Relaxed structures: Sr5Ga2Sb

One point defect at a time was put into Sr5Ga2Sb: Sb-on-Ga antisite; Sr vacancy (14-fold site). The perfect cell has 32 atoms. Its lattice was held, and the atoms relaxed.

Sr5Ga2Sb (Fmmm), relaxed in r2SCAN (VASP):
{"group": "Fmmm", "cell": {"a": 12.006, "b": 12.006, "c": 15.593}, "sites": [["Ga", "8g", 0.1086, 0, 0], ["Ga", "8h", 0, 0.1088, 0.5], ["Sb", "8f", 0.25, 0.25, 0.25], ["Sr", "8e", 0.25, 0.25, 0], ["Sr", "16m", 0, 0.1745, 0.1407], ["Sr", "16n", 0.1744, 0, 0.3594]]}

Sr5Ga2Sb (Fmmm), relaxed in PBEsol (Quantum ESPRESSO):
{"group": "Fmmm", "cell": {"a": 11.853, "b": 11.853, "c": 15.347}, "sites": [["Ga", "8g", 0.1097, 0, 0], ["Ga", "8h", 0, 0.1098, 0.5], ["Sb", "8f", 0.25, 0.25, 0.25], ["Sr", "8e", 0.25, 0.25, 0], ["Sr", "16m", 0, 0.1737, 0.142], ["Sr", "16n", 0.1737, 0, 0.3581]]}

A neutral Sb-on-Ga antisite in Sr5Ga2Sb (Fmmm), 32-atom cell, relaxed in r2SCAN (VASP):
{"group": "Amm2", "cell": {"a": 12.006, "b": 15.593, "c": 12.006}, "sites": [["Ga", "2a", 0, 0, 0.1412], ["Ga", "2a", 0, 0, 0.3584], ["Ga", "2b", 0.5, 0, 0.8718], ["Ga", "4c", 0.11, 0, 0.7521], ["Ga", "4c", 0.3903, 0, 0.2473], ["Sb", "2b", 0.5, 0, 0.6279], ["Sb", "8f", 0.2507, 0.247, 0.5021], ["Sr", "4c", 0.2464, 0, 0.0041], ["Sr", "4c", 0.2467, 0, 0.4942], ["Sr", "4d", 0, 0.1391, 0.578], ["Sr", "4d", 0, 0.1425, 0.9254], ["Sr", "4e", 0.5, 0.142, 0.0737], ["Sr", "4e", 0.5, 0.144, 0.4153], ["Sr", "8f", 0.1731, 0.1427, 0.2493], ["Sr", "8f", 0.324, 0.1384, 0.7537]]}

A neutral Sb-on-Ga antisite in Sr5Ga2Sb (Fmmm), 32-atom cell, relaxed in PBEsol (Quantum ESPRESSO):
{"group": "Amm2", "cell": {"a": 11.853, "b": 15.347, "c": 11.853}, "sites": [["Ga", "2a", 0, 0, 0.14], ["Ga", "2a", 0, 0, 0.3594], ["Ga", "2b", 0.5, 0, 0.872], ["Ga", "4c", 0.1107, 0, 0.7514], ["Ga", "4c", 0.3895, 0, 0.2477], ["Sb", "2b", 0.5, 0, 0.6278], ["Sb", "8f", 0.2508, 0.2472, 0.5019], ["Sr", "4c", 0.2463, 0, 0.4948], ["Sr", "4c", 0.2464, 0, 0.004], ["Sr", "4d", 0, 0.1408, 0.5785], ["Sr", "4d", 0, 0.1438, 0.9245], ["Sr", "4e", 0.5, 0.1433, 0.0746], ["Sr", "4e", 0.5, 0.145, 0.4156], ["Sr", "8f", 0.1725, 0.1436, 0.2494], ["Sr", "8f", 0.3249, 0.1399, 0.7534]]}

A neutral Sr vacancy (14-fold site) in Sr5Ga2Sb (Fmmm), 32-atom cell, relaxed in r2SCAN (VASP):
{"group": "C2/m", "cell": {"a": 12.006, "b": 15.593, "c": 12.006, "beta": 90.0}, "sites": [["Ga", "4i", 0.1422, 0.5, 0.7481], ["Ga", "4i", 0.1476, 0, 0.2616], ["Ga", "4i", 0.2358, 0.5, 0.1498], ["Ga", "4i", 0.2477, 0.5, 0.3591], ["Sb", "4g", 0, 0.2623, 0], ["Sb", "4h", 0, 0.2459, 0.5], ["Sr", "2b", 0, 0.5, 0], ["Sr", "2c", 0, 0, 0.5], ["Sr", "2d", 0, 0.5, 0.5], ["Sr", "8j", 0.069, 0.3571, 0.2514], ["Sr", "8j", 0.0699, 0.1308, 0.7674], ["Sr", "8j", 0.2341, 0.1319, 0.0679], ["Sr", "8j", 0.2491, 0.3578, 0.5729]]}

A neutral Sr vacancy (14-fold site) in Sr5Ga2Sb (Fmmm), 32-atom cell, relaxed in PBEsol (Quantum ESPRESSO):
{"group": "C2/m", "cell": {"a": 11.853, "b": 15.347, "c": 11.853, "beta": 90.0}, "sites": [["Ga", "4i", 0.1403, 0.5, 0.7487], ["Ga", "4i", 0.1469, 0, 0.2616], ["Ga", "4i", 0.236, 0.5, 0.1492], ["Ga", "4i", 0.2484, 0.5, 0.3613], ["Sb", "4g", 0, 0.2632, 0], ["Sb", "4h", 0, 0.245, 0.5], ["Sr", "2b", 0, 0.5, 0], ["Sr", "2c", 0, 0, 0.5], ["Sr", "2d", 0, 0.5, 0.5], ["Sr", "8j", 0.0705, 0.1321, 0.7667], ["Sr", "8j", 0.0706, 0.356, 0.2521], ["Sr", "8j", 0.2341, 0.133, 0.0683], ["Sr", "8j", 0.2487, 0.3565, 0.5743]]}
